Relaxed structures: MgAg2GeO4

In MgAg2GeO4, a fraction x of the Ag atoms was replaced by Cu. Every composition used one cell of 8 atoms with 2 of these sites, and the atoms and the lattice relaxed.

MgAg2GeO4 (I-4), relaxed in LDA (VASP):
{"group": "I-4", "cell": {"a": 4.927, "c": 8.702}, "sites": [["Ag", "2a", 0, 0, 0], ["Ag", "2d", 0, 0.5, 0.75], ["Ge", "2c", 0, 0.5, 0.25], ["Mg", "2b", 0, 0, 0.5], ["O", "8g", 0.174, 0.2633, 0.3685]]}

MgAg2GeO4 (I-4), relaxed in vdW-DF-C09 (SIESTA):
{"group": "I-4", "cell": {"a": 5.092, "c": 8.521}, "sites": [["Ag", "2a", 0, 0, 0], ["Ag", "2d", 0, 0.5, 0.75], ["Ge", "2c", 0, 0.5, 0.25], ["Mg", "2b", 0, 0, 0.5], ["O", "8g", 0.1712, 0.2661, 0.369]]}

MgCuAgGeO4 (I-4), unstable to distortion according to a learned potential, relaxed in PBEsol (Quantum ESPRESSO):
{"group": "I-4", "cell": {"a": 4.899, "c": 8.373}, "sites": [["Ag", "2d", 0, 0.5, 0.75], ["Cu", "2a", 0, 0, 0], ["Ge", "2c", 0, 0.5, 0.25], ["Mg", "2b", 0, 0, 0.5], ["O", "8g", 0.1918, 0.2862, 0.379]]}

MgCuAgGeO4 (I-4), unstable to distortion according to a learned potential, relaxed in LDA (VASP):
{"group": "I-4", "cell": {"a": 4.825, "c": 8.402}, "sites": [["Ag", "2d", 0, 0.5, 0.75], ["Cu", "2a", 0, 0, 0], ["Ge", "2c", 0, 0.5, 0.25], ["Mg", "2b", 0, 0, 0.5], ["O", "8g", 0.1971, 0.2839, 0.3801]]}

MgCuAgGeO4 (I-4), unstable to distortion according to a learned potential, relaxed in vdW-DF-C09 (SIESTA):
{"group": "I-4", "cell": {"a": 5.028, "c": 8.037}, "sites": [["Ag", "2d", 0, 0.5, 0.75], ["Cu", "2a", 0, 0, 0], ["Ge", "2c", 0, 0.5, 0.25], ["Mg", "2b", 0, 0, 0.5], ["O", "8g", 0.1938, 0.287, 0.3827]]}

MgCu2GeO4 (I-4), unstable to distortion according to a learned potential, relaxed in PBEsol (Quantum ESPRESSO):
{"group": "I-4", "cell": {"a": 4.559, "c": 9.002}, "sites": [["Cu", "2a", 0, 0, 0], ["Cu", "2d", 0, 0.5, 0.75], ["Ge", "2c", 0, 0.5, 0.25], ["Mg", "2b", 0, 0, 0.5], ["O", "8g", 0.2124, 0.2672, 0.3665]]}

MgCu2GeO4 (I-4), unstable to distortion according to a learned potential, relaxed in LDA (VASP):
{"group": "I-4", "cell": {"a": 4.505, "c": 8.985}, "sites": [["Cu", "2a", 0, 0, 0], ["Cu", "2d", 0, 0.5, 0.75], ["Ge", "2c", 0, 0.5, 0.25], ["Mg", "2b", 0, 0, 0.5], ["O", "8g", 0.2178, 0.2646, 0.3678]]}

MgCu2GeO4 (I-4), unstable to distortion according to a learned potential, relaxed in vdW-DF-C09 (SIESTA):
{"group": "I-4", "cell": {"a": 4.61, "c": 9.003}, "sites": [["Cu", "2a", 0, 0, 0], ["Cu", "2d", 0, 0.5, 0.75], ["Ge", "2c", 0, 0.5, 0.25], ["Mg", "2b", 0, 0, 0.5], ["O", "8g", 0.2151, 0.2662, 0.3674]]}
